Orthorhombic Ti2Nb2NiAl7 from first principles

Ti2Nb2NiAl7 was modelled from Ti2Ta2CoAl7 (Imm2; itself made from TiAl2 by substitution) by replacing Ta by Nb, then replacing Co by Ni.

The geometry is from r2SCAN (VASP, 450 eV cutoff) under symmetry constraints. Single-point runs followed with TASK (VASP). Values from PBEsol (VASP) and the machine-learned potential PET-OMat-S follow a separate relaxation.

Computing times, on virtual CPUs of a shared Intel Xeon server
Method | k-points | One run
r2SCAN (VASP) | 8×8×8 | 3.7 min on 12 CPUs
PBEsol (VASP) | 8×8×8 | 2.2 min on 4 CPUs
TASK (VASP) | 8×8×8 | 11 min on 6 CPUs
PET-OMat-S | n/a | under 1 s on 1 CPU
One run is the wall time to compute the 12-atom cell from scratch, at fixed geometry with those k-points, plus any analysis of its bands, orbitals and charges, which differs between methods.

The properties listed below are for a state with no moment on Ni. TASK is a meta-GGA for band gaps, whose exchange depends strongly on the kinetic energy density, with LDA correlation. The density of states is a broadened average over interpolated bands, and can be 20% or more from the value at the Fermi level itself.

data_Ti2Nb2NiAl7
_symmetry_space_group_name_H-M 'Imm2'
_symmetry_Int_Tables_number 44
_cell_length_a 3.889
_cell_length_b 3.932
_cell_length_c 24.082
_cell_angle_alpha 90
_cell_angle_beta 90
_cell_angle_gamma 90
loop_
_atom_site_label
_atom_site_fract_x
_atom_site_fract_y
_atom_site_fract_z
Al1 0 0 0.5775
Al2 0 0 0.7497
Al3 0 0 0.2495
Al4 0 0.5 0.1605
Al5 0 0.5 0.3394
Al6 0 0.5 0.4999
Al7 0 0 0.4223
Ti1 0 0 0.0775
Ti2 0 0 0.9222
Ni1 0 0.5 0.0021
Nb1 0.5 0 0.3292
Nb2 0.5 0 0.17

Method | Formation energy (eV/atom) | Volume per atom (Å³) | Bulk modulus (GPa) | Density of states within 0.4 eV of E_F (states/eV per atom)
r2SCAN | −0.440 | 15.34 | n/a | 0.53
PBEsol | −0.398 | 15.19 | n/a | 0.58
PET-OMat-S | −0.404 | 15.59 | 122 | n/a
TASK | n/a | n/a | n/a | 0.48

It has no band gap in r2SCAN, and the states at the Fermi level are mainly Ti d and Nb d.

At 0 K, PET-OMat-S finds no imaginary vibration in a supercell of 48 atoms.